Computed properties of ZrPtS2Se2 (P2/m)

This crystal was modelled from HfPtS2Se2 (P2/m; itself made from HfSe2 by substitution) by replacing Hf by Zr.

Method
The geometry is from PBE+D3(BJ) (VASP, 450 eV cutoff) under symmetry constraints. Single-point runs followed with the hybrid B3LYP (our DFT code). Values from LDA+SOC (our DFT code) follow a separate relaxation.

Computing times, on virtual CPUs of a shared Intel Xeon (Granite Rapids) server
Method | k-points | One run
PBE+D3(BJ) (VASP) | 4×6×4 | not given
LDA+SOC (our DFT code) | 4×6×4 | 2.1 min on 1 CPU
r2SCAN+D3(BJ)-ATM (our DFT code) | 4×6×4 | 26 s on 1 CPU
B3LYP (our DFT code) | 2×4×2 | 2 min on 1 CPU
One run is the wall time to compute the 6-atom cell from scratch, at fixed geometry with those k-points, plus any analysis of its bands, orbitals and charges, which differs between methods.

A machine-learned potential finds that this structure, once disturbed, distorts and gains at least 24 meV per atom. The B3LYP k-mesh misses a band edge, which was reached by a step of 0.47 eV along the PBE+D3(BJ) bands. The formation energy's elemental references include the S8 molecule.

Structure
The crystal is monoclinic (P2/m). Its primitive cell in POSCAR format:
ZrPtS2Se2
1.0
5.8745 0 0.3271
0 3.6872 0
0.333 0 5.9111
S Se Zr Pt
2 2 1 1
Direct
0.7497 0 0.6984
0.2503 0 0.3016
0.2689 0.5 0.835
0.7311 0.5 0.165
0 0.5 0.5
0 0 0

Stability
At 0 K, PBE+D3(BJ) finds it unstable, with imaginary vibration at the zone centre (down to 125i cm⁻¹).

Properties
Property | Method and value
Band gap (eV) | PBE+D3(BJ) gives 0.37, B3LYP gives 1.38
Formation energy (eV/atom) | PBE+D3(BJ) gives −0.873
Volume per atom (Å³) | PBE+D3(BJ) gives 21.27, LDA+SOC gives 20.67
Harmonic-mean hole mass (m_e) | PBE+D3(BJ) gives 0.48
Highest TO phonon at Γ (cm⁻¹) | PBE+D3(BJ) gives 311

In PBE+D3(BJ) the gap is indirect; the valence edge is mainly Se p and S p; the conduction edge is mainly Pt d and Se p. Local-orbital optB88-vdW in the program CP2K disagrees on the volume per atom, giving 22.84 Å³.